Relaxed structures: Zr2TiN3

Films of Zr2TiN3 with (10-10) faces were cut to different thicknesses. Each has the bulk's composition, and bare surfaces. Indices refer to the conventional cell of the ordered crystal (P-3m1). On the cubic axes of the simpler crystal in which Ti and Zr aren't told apart, (10-10) is of the type {211}. The in-plane lattice was held at the bulk's, and all atoms relaxed.

The (10-10) surface of Zr2TiN3 (P-3m1), 5.5 Å film, relaxed in PBEsol (Quantum ESPRESSO):
12
Lattice="3.1473 0 0 0 7.6778 0 0 0 17.5452" pbc="T T F"
Zr 0 2.388 6.675
N 0 6.709 6.727
N 1.574 3.698 7.381
Ti 1.574 7.521 7.457
Zr 0 5.107 8.086
N 0 1.256 8.379
N 1.574 6.422 9.166
Zr 1.574 2.57 9.459
Ti 0 0.157 10.088
N 0 3.98 10.164
N 1.574 0.969 10.818
Zr 1.574 5.29 10.87

The (10-10) surface of Zr2TiN3 (P-3m1), 8.2 Å film, relaxed in PBEsol (Quantum ESPRESSO):
18
Lattice="3.1473 0 0 0 7.6778 0 0 0 20.2724" pbc="T T F"
Zr 0 2.444 6.643
N 0 6.694 6.78
N 1.574 3.732 7.328
Ti 1.574 7.55 7.466
Zr 0 5.118 8.169
N 0 1.229 8.37
N 1.574 6.492 9.202
Zr 1.574 2.498 9.296
Ti 0 0 10.136
N 0 3.839 10.136
Zr 1.574 5.18 10.977
N 1.574 1.185 11.07
N 0 6.448 11.903
Zr 0 2.56 12.103
Ti 1.574 0.128 12.807
N 1.574 3.946 12.944
N 0 0.984 13.492
Zr 0 5.234 13.63

The (10-10) surface of Zr2TiN3 (P-3m1), 10.9 Å film, relaxed in PBEsol (Quantum ESPRESSO):
24
Lattice="3.1473 0 0 0 7.6778 0 0 0 22.9995" pbc="T T F"
Zr 0 2.414 6.647
N 0 6.674 6.792
N 1.574 3.739 7.321
Ti 1.574 7.517 7.488
Zr 0 5.083 8.165
N 0 1.211 8.367
N 1.574 6.463 9.225
Zr 1.574 2.506 9.274
Ti 0 0.077 10.134
N 0 3.864 10.117
Zr 1.574 5.191 11.033
N 1.574 1.153 11.076
N 0 6.525 11.923
Zr 0 2.487 11.967
N 1.574 3.814 12.883
Ti 1.574 7.601 12.865
Zr 0 5.172 13.725
N 0 1.215 13.774
N 1.574 6.467 14.632
Zr 1.574 2.595 14.834
Ti 0 0.161 15.511
N 0 3.939 15.678
N 1.574 1.003 16.207
Zr 1.574 5.264 16.353
